Relaxed structures: HfTa2Nb2C5

One point defect at a time was put into HfTa2Nb2C5: C vacancy (next to 1 Hf, 3 Nb and 2 Ta); Hf-on-Ta antisite; C interstitial. The perfect cell has 30 atoms. Its lattice was held, and the atoms relaxed.

A neutral C vacancy (next to 1 Hf, 3 Nb and 2 Ta) in HfTa2Nb2C5 (C2/m), 30-atom cell, relaxed in r2SCAN:
29
Lattice="5.033 0 5.0306 -5.0327 0 5.0302 -5.0329 -6.7549 -0.0002" pbc="T T T"
Nb -1.472 -2.271 0.496
C -4.532 -4.513 1.503
Ta 0.479 0 1.608
Hf -2.517 -4.51 2.488
C -2.523 -2.252 2.524
Ta -5.576 -4.493 3.509
C -0.491 -4.513 3.519
Ta -0.543 -2.262 3.509
C -0.492 0 3.502
C -3.56 -4.484 4.538
Nb -3.523 -2.361 4.53
C 1.473 -2.271 4.539
Nb 1.516 0 4.54
C -6.518 -4.51 5.51
Nb -1.472 -4.484 5.526
C -1.485 -2.245 5.51
Nb -1.397 0 5.537
C 3.567 0 5.541
C -4.531 -2.242 6.534
Ta -4.53 -4.5 6.573
Ta 0.503 -2.255 6.573
C 0.486 0 6.558
Hf -2.517 -2.245 7.518
C -2.502 0 7.536
Hf 2.523 0 7.483
C -2.523 -4.503 7.554
C -0.491 -2.242 8.55
Ta -0.6 0 8.531
Nb -3.523 -4.394 9.56

A neutral C vacancy (next to 1 Hf, 3 Nb and 2 Ta) in HfTa2Nb2C5 (C2/m), 30-atom cell, relaxed in PBEsol:
29
Lattice="5.0007 0 4.9998 -5.0002 0 4.9993 -5.0004 -6.7137 -0.0002" pbc="T T T"
Nb -1.468 -2.252 0.495
C -4.504 -4.485 1.491
Ta 0.479 0 1.592
Hf -2.499 -4.482 2.474
C -2.507 -2.238 2.508
Ta -5.536 -4.469 3.488
C -0.485 -4.485 3.502
Ta -0.535 -2.245 3.488
C -0.487 0 3.484
C -3.532 -4.458 4.511
Nb -3.499 -2.343 4.501
C 1.469 -2.255 4.512
Nb 1.508 0 4.511
C -6.48 -4.483 5.475
Nb -1.468 -4.462 5.494
C -1.48 -2.231 5.476
Nb -1.395 0 5.506
C 3.538 0 5.507
Ta -4.502 -4.473 6.529
C -4.503 -2.228 6.49
Ta 0.499 -2.241 6.529
C 0.482 0 6.514
Hf 2.506 0 7.443
C -2.507 -4.475 7.507
Hf -2.499 -2.232 7.474
C -2.486 0 7.489
C -0.484 -2.228 8.502
Ta -0.591 0 8.479
Nb -3.498 -4.371 9.501

A neutral Hf-on-Ta antisite in HfTa2Nb2C5 (C2/m), 30-atom cell, relaxed in r2SCAN:
30
Lattice="5.033 0 5.0306 -5.0327 0 5.0302 -5.0329 -6.7549 -0.0002" pbc="T T T"
Nb -1.518 -2.256 0.494
C -4.541 -4.468 1.512
Hf 0.503 0 1.511
Hf -2.517 -4.499 2.516
C -2.519 -2.252 2.514
Ta -5.539 -4.503 3.522
C -0.493 -4.503 3.516
Ta -0.506 -2.252 3.523
C -0.512 0 3.542
C -3.56 -4.502 4.542
Nb -3.516 -2.256 4.531
C 1.473 -2.252 4.542
C -3.537 0 4.517
Nb 1.507 0 4.534
C -6.505 -4.504 5.522
Nb -1.517 -4.499 5.524
C -1.472 -2.25 5.523
Nb -1.512 0 5.536
C 3.533 0 5.498
Ta -4.53 -4.517 6.54
C -4.541 -2.287 6.543
Ta 0.503 -2.238 6.54
C 0.496 0 6.545
C -2.519 -4.503 7.544
Hf -2.516 -2.256 7.546
Hf 2.52 0 7.537
C -2.489 0 7.568
C -0.492 -2.252 8.546
Ta -0.494 0 8.553
Nb -3.516 -4.499 9.561

A neutral Hf-on-Ta antisite in HfTa2Nb2C5 (C2/m), 30-atom cell, relaxed in PBEsol:
30
Lattice="5.0007 0 4.9998 -5.0002 0 4.9993 -5.0004 -6.7137 -0.0002" pbc="T T T"
Nb -1.506 -2.242 0.491
C -4.513 -4.442 1.499
Hf 0.5 0 1.502
Hf -2.5 -4.472 2.501
C -2.502 -2.238 2.498
Ta -5.504 -4.475 3.499
C -0.488 -4.476 3.498
Ta -0.504 -2.238 3.499
C -0.506 0 3.523
C -3.532 -4.475 4.515
Nb -3.495 -2.242 4.504
C 1.468 -2.238 4.515
C -3.51 0 4.491
Nb 1.498 0 4.504
C -6.468 -4.477 5.487
Nb -1.506 -4.472 5.491
C -1.468 -2.237 5.487
Nb -1.503 0 5.503
C 3.507 0 5.464
Ta -4.499 -4.489 6.501
C -4.513 -2.271 6.499
Ta 0.501 -2.224 6.501
C 0.491 0 6.501
C -2.502 -4.476 7.498
Hf -2.5 -2.242 7.5
C -2.473 0 7.521
Hf 2.504 0 7.491
C -0.487 -2.238 8.497
Ta -0.49 0 8.5
Nb -3.494 -4.472 9.504

A neutral C interstitial in HfTa2Nb2C5 (C2/m), 30-atom cell, relaxed in r2SCAN:
31
Lattice="5.033 0 5.0306 -5.0327 0 5.0302 -5.0329 -6.7549 -0.0002" pbc="T T T"
Nb -1.477 -2.181 0.459
Ta -4.51 -6.727 1.465
C -4.617 -4.303 1.623
C -2.39 -2.149 2.4
Hf -2.508 -4.426 2.511
C -4.491 -3.298 2.774
Ta -0.497 -2.186 3.431
C -0.493 -4.477 3.488
C -0.519 -0.019 3.484
Ta -5.745 -4.685 3.622
Nb -3.448 -6.671 4.427
C 1.506 -2.208 4.417
C -8.608 -6.741 4.498
Nb -3.452 -2.251 4.488
C -3.526 -4.547 4.622
C -1.474 -2.209 5.443
Nb -6.621 -6.712 5.547
C -1.461 -6.728 5.485
C -6.56 -4.469 5.548
Nb -1.476 -4.529 5.468
Ta 0.497 -1.981 6.234
C -4.55 -6.658 6.475
Ta -4.528 -4.497 6.537
C -4.519 -2.205 6.47
C -7.529 -6.714 7.508
Hf -2.543 -6.738 7.5
C -2.539 -4.491 7.541
Hf -2.528 -2.24 7.485
C -0.432 -2.348 8.387
Ta -5.547 -6.701 8.526
Nb -3.559 -4.502 9.587

A neutral C interstitial in HfTa2Nb2C5 (C2/m), 30-atom cell, relaxed in PBEsol:
31
Lattice="5.0007 0 4.9998 -5.0002 0 4.9993 -5.0004 -6.7137 -0.0002" pbc="T T T"
Nb -1.478 -2.176 0.451
Ta -4.484 -6.687 1.462
C -4.58 -4.275 1.616
C -2.397 -2.142 2.384
Hf -2.481 -4.412 2.498
C -4.435 -3.283 2.768
Ta -0.493 -2.186 3.413
C -0.487 -4.451 3.474
C -0.516 -0.027 3.463
Ta -5.703 -4.658 3.6
Nb -3.439 -6.637 4.406
C 1.505 -2.197 4.386
C -8.549 -6.694 4.475
Nb -3.427 -2.226 4.47
C -3.51 -4.511 4.581
C -1.458 -6.685 5.447
Nb -1.48 -4.488 5.447
C -1.467 -2.198 5.411
Nb -6.57 -6.676 5.501
C -6.525 -4.443 5.515
Ta 0.498 -1.974 6.199
C -4.524 -6.612 6.43
C -4.494 -2.189 6.43
Ta -4.502 -4.453 6.491
Hf -2.504 -2.221 7.436
C -7.481 -6.675 7.461
Hf -2.528 -6.695 7.452
C -2.528 -4.462 7.491
C -0.415 -2.337 8.336
Ta -5.509 -6.663 8.469
Nb -3.533 -4.468 9.519
